Relaxed structures: CdZnTe2

The Zn and Cd atoms of CdZnTe2 were arranged in different patterns on the sites that they share. All patterns used one cell of 16 atoms with 8 of these sites, and the atoms and the lattice relaxed.

CdZnTe2 (Fdd2), relaxed in HSE06 (VASP):
{"group": "Fdd2", "cell": {"a": 9.001, "b": 9.001, "c": 12.627}, "sites": [["Cd", "8a", 0, 0, 0.25], ["Te", "16b", 0.0114, 0.2386, 0.875], ["Zn", "8a", 0, 0, 0.75]]}

CdZnTe2 (Fdd2), relaxed in r2SCAN (VASP):
{"group": "Fdd2", "cell": {"a": 8.985, "b": 8.988, "c": 12.565}, "sites": [["Cd", "8a", 0, 0, 0.2497], ["Te", "16b", 0.0125, 0.2379, 0.875], ["Zn", "8a", 0, 0, 0.7504]]}

CdZnTe2 (Pmm2), relaxed in HSE06 (VASP):
{"group": "Pmm2", "cell": {"a": 4.476, "b": 4.478, "c": 6.397}, "sites": [["Cd", "1a", 0, 0, 0.9999], ["Te", "1b", 0, 0.5, 0.7309], ["Te", "1c", 0.5, 0, 0.2692], ["Zn", "1d", 0.5, 0.5, 0.5]]}

CdZnTe2 (Pmm2), relaxed in PBEsol (VASP):
{"group": "Pmm2", "cell": {"a": 4.426, "b": 4.428, "c": 6.321}, "sites": [["Cd", "1a", 0, 0, 0], ["Te", "1b", 0, 0.5, 0.7299], ["Te", "1c", 0.5, 0, 0.2701], ["Zn", "1d", 0.5, 0.5, 0.5]]}

CdZnTe2 (Pmm2), relaxed in r2SCAN (VASP):
{"group": "Pmm2", "cell": {"a": 4.461, "b": 4.465, "c": 6.381}, "sites": [["Cd", "1a", 0, 0, 0], ["Te", "1b", 0, 0.5, 0.7297], ["Te", "1c", 0.5, 0, 0.2706], ["Zn", "1d", 0.5, 0.5, 0.4998]]}

CdZnTe2 (Aem2), relaxed in HSE06 (VASP):
{"group": "Aem2", "cell": {"a": 9.002, "b": 8.978, "c": 12.668}, "sites": [["Cd", "4b", 0.5, 0, 0.0004], ["Cd", "4c", 0.2423, 0.25, 0.2503], ["Te", "4c", 0.0112, 0.25, 0.8832], ["Te", "4c", 0.4882, 0.25, 0.8658], ["Te", "8d", 0.2384, 0.0113, 0.6249], ["Zn", "4a", 0, 0, 0.0004], ["Zn", "4c", 0.2414, 0.25, 0.75]]}

CdZnTe2 (Aem2), relaxed in PBEsol (VASP):
{"group": "Aem2", "cell": {"a": 8.907, "b": 8.877, "c": 12.51}, "sites": [["Cd", "4b", 0.5, 0, 0.0006], ["Cd", "4c", 0.2425, 0.25, 0.2503], ["Te", "4c", 0.0112, 0.25, 0.8837], ["Te", "4c", 0.4872, 0.25, 0.8653], ["Te", "8d", 0.2379, 0.0119, 0.6248], ["Zn", "4a", 0, 0, 0.0003], ["Zn", "4c", 0.2402, 0.25, 0.7501]]}

CdZnTe2 (Aem2), relaxed in r2SCAN (VASP):
{"group": "Aem2", "cell": {"a": 8.988, "b": 8.954, "c": 12.612}, "sites": [["Cd", "4b", 0.5, 0, 0.0006], ["Cd", "4c", 0.2408, 0.25, 0.2502], ["Te", "4c", 0.0128, 0.25, 0.8838], ["Te", "4c", 0.4882, 0.25, 0.865], ["Te", "8d", 0.2376, 0.0123, 0.6248], ["Zn", "4a", 0, 0, 0.0005], ["Zn", "4c", 0.242, 0.25, 0.7502]]}

CdZnTe2 (Pmn21), relaxed in HSE06 (VASP):
{"group": "Pmn2_1", "cell": {"a": 4.476, "b": 9.001, "c": 6.352}, "sites": [["Cd", "2a", 0, 0.3662, 0.0012], ["Te", "2a", 0, 0.1127, 0.2664], ["Te", "2a", 0, 0.636, 0.2312], ["Zn", "2a", 0, 0.8828, 0.0012]]}

CdZnTe2 (Pmn21), relaxed in PBEsol (VASP):
{"group": "Pmn2_1", "cell": {"a": 4.424, "b": 8.906, "c": 6.276}, "sites": [["Cd", "2a", 0, 0.3658, 0.0017], ["Te", "2a", 0, 0.1121, 0.2672], ["Te", "2a", 0, 0.6364, 0.2302], ["Zn", "2a", 0, 0.8832, 0.0009]]}

CdZnTe2 (Pmn21), relaxed in r2SCAN (VASP):
{"group": "Pmn2_1", "cell": {"a": 4.461, "b": 8.988, "c": 6.33}, "sites": [["Cd", "2a", 0, 0.3649, 0.0015], ["Te", "2a", 0, 0.1114, 0.2676], ["Te", "2a", 0, 0.6361, 0.2295], ["Zn", "2a", 0, 0.8826, 0.0015]]}
